Trigonal Zr2SnSe6 from first principles

This crystal was built from Hf2SnSe6 (P-31m; itself made from HfSe2 by substitution) by replacing Hf by Zr.

Structure relaxed by r2SCAN+D3(BJ) in the program VASP. Also run on that structure: the hybrid HSE06+D3(BJ) (VASP). Relaxed separately: rev-vdW-DF2 (VASP) and the machine-learned potential PET-OMat-S+D3(BJ).

Computing times, on virtual CPUs of a shared Intel Xeon server
Method | k-points | One run
r2SCAN+D3(BJ) (VASP) | 6×6×5 | 6.2 min on 1 CPU
rev-vdW-DF2 (VASP) | 6×6×5 | 3.2 min on 1 CPU
r2SCAN+rVV10 (VASP) | 6×6×5 | 3.6 min on 6 CPUs
HSE06+D3(BJ) (VASP) | 3×3×3 | 4.9 min on 12 CPUs
HSE12 (VASP) | 3×3×3 | 4.9 min on 12 CPUs
PET-OMat-S+D3(BJ) | n/a | under 1 s on 1 CPU
One run is the wall time to compute the 9-atom cell from scratch, at fixed geometry with those k-points, plus any analysis of its bands, orbitals and charges, which differs between methods.

Property | r2SCAN+D3(BJ) | HSE06+D3(BJ) | rev-vdW-DF2 | PET-OMat-S+D3(BJ)
Band gap (eV) | 0.12 | 0.46 | 0.00 | n/a
Formation energy (eV/atom) | −1.140 | n/a | −0.966 | −0.962
Volume per atom (Å³) | 26.11 | n/a | 25.74 | 25.00
Bulk modulus (GPa) | 32 | n/a | 31 | 37
Shear modulus (GPa) | 19 | n/a | 17 | 21
Highest TO phonon at Γ (cm⁻¹) | n/a | n/a | 238 | 247

BEEF-vdW in the program VASP disagrees on the volume per atom, giving 28.95 Å³.

At 0 K, rev-vdW-DF2 finds no imaginary vibration at the zone centre.

data_Zr2SnSe6
_symmetry_space_group_name_H-M 'P-31m'
_symmetry_Int_Tables_number 162
_cell_length_a 6.596
_cell_length_b 6.596
_cell_length_c 6.235
_cell_angle_alpha 90
_cell_angle_beta 90
_cell_angle_gamma 120
loop_
_atom_site_label
_atom_site_fract_x
_atom_site_fract_y
_atom_site_fract_z
Se1 0 0.3357 0.2528
Sn1 0 0 0
Zr1 0.3333 0.6667 0

Zr has 6 Se at 2.70 Å; Sn has 6 Se at 2.72 Å.